Relaxed structures: YbPtSb

One point defect at a time was put into YbPtSb: Pt-on-Yb antisite; Sb-on-Pt antisite; Yb-on-Pt antisite. The perfect cell has 24 atoms. Its lattice was held, and the atoms relaxed.

YbPtSb (F-43m), relaxed in r2SCAN+rVV10:
{"group": "F-43m", "cell": {"a": 6.54}, "sites": [["Pt", "4d", 0.25, 0.25, 0.75], ["Sb", "4b", 0, 0, 0.5], ["Yb", "4a", 0, 0, 0]]}

A neutral Pt-on-Yb antisite in YbPtSb (F-43m), 24-atom cell, relaxed in r2SCAN:
{"group": "F-43m", "cell": {"a": 13.143}, "sites": [["Pt", "4a", 0, 0, 0], ["Pt", "16e", 0.1169, 0.1169, 0.1169], ["Pt", "16e", 0.1255, 0.1255, 0.6255], ["Sb", "4c", 0.25, 0.25, 0.25], ["Sb", "4d", 0.25, 0.25, 0.75], ["Sb", "24f", 0, 0, 0.2512], ["Yb", "4b", 0, 0, 0.5], ["Yb", "24g", 0.0012, 0.25, 0.25]]}

A neutral Pt-on-Yb antisite in YbPtSb (F-43m), 24-atom cell, relaxed in PBEsol:
{"group": "F-43m", "cell": {"a": 13.043}, "sites": [["Pt", "4a", 0, 0, 0], ["Pt", "16e", 0.1177, 0.1177, 0.1177], ["Pt", "16e", 0.1256, 0.1256, 0.6256], ["Sb", "4c", 0.25, 0.25, 0.25], ["Sb", "4d", 0.25, 0.25, 0.75], ["Sb", "24f", 0, 0, 0.2506], ["Yb", "4b", 0, 0, 0.5], ["Yb", "24g", 0.0013, 0.25, 0.25]]}

A neutral Sb-on-Pt antisite in YbPtSb (F-43m), 24-atom cell, relaxed in r2SCAN:
{"group": "F-43m", "cell": {"a": 13.143}, "sites": [["Pt", "4a", 0, 0, 0], ["Pt", "24g", 0.0017, 0.25, 0.75], ["Sb", "4b", 0, 0, 0.5], ["Sb", "16e", 0.1246, 0.1246, 0.1246], ["Sb", "16e", 0.1355, 0.3645, 0.8645], ["Yb", "16e", 0.1217, 0.1217, 0.8783], ["Yb", "16e", 0.1308, 0.1308, 0.3692]]}

A neutral Sb-on-Pt antisite in YbPtSb (F-43m), 24-atom cell, relaxed in PBEsol:
{"group": "F-43m", "cell": {"a": 13.043}, "sites": [["Pt", "4a", 0, 0, 0], ["Pt", "24g", 0.0008, 0.25, 0.75], ["Sb", "4b", 0, 0, 0.5], ["Sb", "16e", 0.1246, 0.1246, 0.1246], ["Sb", "16e", 0.1355, 0.1355, 0.6355], ["Yb", "16e", 0.122, 0.122, 0.878], ["Yb", "16e", 0.1303, 0.1303, 0.3697]]}

A neutral Yb-on-Pt antisite in YbPtSb (F-43m), 24-atom cell, relaxed in r2SCAN:
{"group": "F-43m", "cell": {"a": 13.143}, "sites": [["Pt", "4c", 0.25, 0.25, 0.25], ["Pt", "24f", 0, 0, 0.2535], ["Sb", "16e", 0.1205, 0.1205, 0.8795], ["Sb", "16e", 0.1267, 0.1267, 0.3733], ["Yb", "4d", 0.25, 0.25, 0.75], ["Yb", "16e", 0.1198, 0.1198, 0.6198], ["Yb", "16e", 0.1245, 0.1245, 0.1245]]}

A neutral Yb-on-Pt antisite in YbPtSb (F-43m), 24-atom cell, relaxed in PBEsol:
{"group": "F-43m", "cell": {"a": 13.043}, "sites": [["Pt", "4c", 0.25, 0.25, 0.25], ["Pt", "24f", 0, 0, 0.2532], ["Sb", "16e", 0.1202, 0.1202, 0.8798], ["Sb", "16e", 0.1263, 0.1263, 0.3737], ["Yb", "4d", 0.25, 0.25, 0.75], ["Yb", "16e", 0.1209, 0.1209, 0.6209], ["Yb", "16e", 0.1248, 0.1248, 0.1248]]}

A neutral Yb-on-Pt antisite in YbPtSb (F-43m), 24-atom cell, relaxed in r2SCAN+rVV10:
{"group": "F-43m", "cell": {"a": 13.079}, "sites": [["Pt", "4c", 0.25, 0.25, 0.25], ["Pt", "24f", 0, 0, 0.2538], ["Sb", "16e", 0.1206, 0.1206, 0.8794], ["Sb", "16e", 0.1265, 0.1265, 0.3735], ["Yb", "4d", 0.25, 0.25, 0.75], ["Yb", "16e", 0.1207, 0.1207, 0.6207], ["Yb", "16e", 0.1245, 0.1245, 0.1245]]}
